Relaxed structures: Mn5Si3

The amount of Sb in Mn5Si3 was varied, by putting it in place of one Si atom in cells of 32 and 16 atoms. In each cell the atoms and the lattice relaxed.

Sb substituting for Si in Mn5Si3 (P63/mcm), 8.33% Sb, spin-polarized, relaxed in r2SCAN (doubtful):
{"group": "Amm2", "cell": {"a": 9.734, "b": 12.193, "c": 7.024}, "sites": [["Mn", "2a", 0, 0, 0.2394], ["Mn", "2b", 0.5, 0, 0.2286], ["Mn", "4c", 0.2365, 0, 0.7604], ["Mn", "4d", 0, 0.1222, 0.8778], ["Mn", "4e", 0.5, 0.1297, 0.892], ["Mn", "8f", 0.1242, 0.1665, 0.4994], ["Mn", "8f", 0.2494, 0.1224, 0.1222], ["Mn", "8f", 0.3721, 0.1722, 0.4959], ["Sb", "2b", 0.5, 0, 0.609], ["Si", "2a", 0, 0, 0.5976], ["Si", "4c", 0.2429, 0, 0.3969], ["Si", "4d", 0, 0.2003, 0.1993], ["Si", "4e", 0.5, 0.2008, 0.2033], ["Si", "8f", 0.2467, 0.1991, 0.7991]]}

Sb substituting for Si in Mn5Si3 (P63/mcm), 16.7% Sb, spin-polarized, relaxed in PBEsol:
16
Lattice="0 0 -4.7631 -3.3601 -6.1871 0 -3.3601 6.1871 0" pbc="T T T"
Mn -4.192 -4.457 -3.572
Si -2.034 -3.74 -3.572
Mn -5.448 0 -3.572
Sb -2.618 0 -3.572
Si -2.034 3.74 -3.572
Mn -4.192 4.457 -3.572
Mn -3.388 -2.085 -2.356
Mn -3.388 2.085 -2.356
Si -1.323 -2.433 -1.191
Mn -5.822 -1.63 -1.191
Si -4.13 0 -1.191
Mn -1.269 0 -1.191
Mn -5.822 1.63 -1.191
Si -1.323 2.433 -1.191
Mn -3.388 -2.085 -0.026
Mn -3.388 2.085 -0.026

Sb substituting for Si in Mn5Si3 (P63/mcm), 16.7% Sb, spin-polarized, relaxed in r2SCAN (doubtful):
16
Lattice="0 0 -4.9039 -3.5338 -6.18 0 -3.5338 6.18 0" pbc="T T T"
Mn -4.319 -4.555 -3.678
Si -5.643 -2.477 -3.678
Mn -5.491 0 -3.678
Sb -2.78 0 -3.678
Si -5.643 2.477 -3.678
Mn -4.319 4.555 -3.678
Mn -3.568 -2.123 -2.432
Mn -3.568 2.123 -2.432
Mn -2.66 -4.646 -1.226
Si -1.423 -2.45 -1.226
Si -4.293 0 -1.226
Mn -1.615 0 -1.226
Si -1.423 2.45 -1.226
Mn -2.66 4.646 -1.226
Mn -3.568 -2.123 -0.02
Mn -3.568 2.123 -0.02

Sb substituting for Si in Mn5Si3 (P63/mcm), 16.7% Sb, spin-polarized, relaxed in HSE06 (doubtful):
16
Lattice="0 0 -5.305 -3.7395 -6.4168 0 -3.7395 6.4168 0" pbc="T T T"
Mn -4.533 -4.794 -3.979
Si -5.962 -2.565 -3.979
Mn -5.829 0 -3.979
Sb -2.962 0 -3.979
Si -5.962 2.565 -3.979
Mn -4.533 4.794 -3.979
Mn -3.779 -2.259 -2.628
Mn -3.779 2.259 -2.628
Si -1.523 -2.527 -1.326
Mn -6.575 -1.548 -1.326
Si -4.527 0 -1.326
Mn -1.692 0 -1.326
Mn -6.575 1.548 -1.326
Si -1.523 2.527 -1.326
Mn -3.779 -2.259 -0.025
Mn -3.779 2.259 -0.025
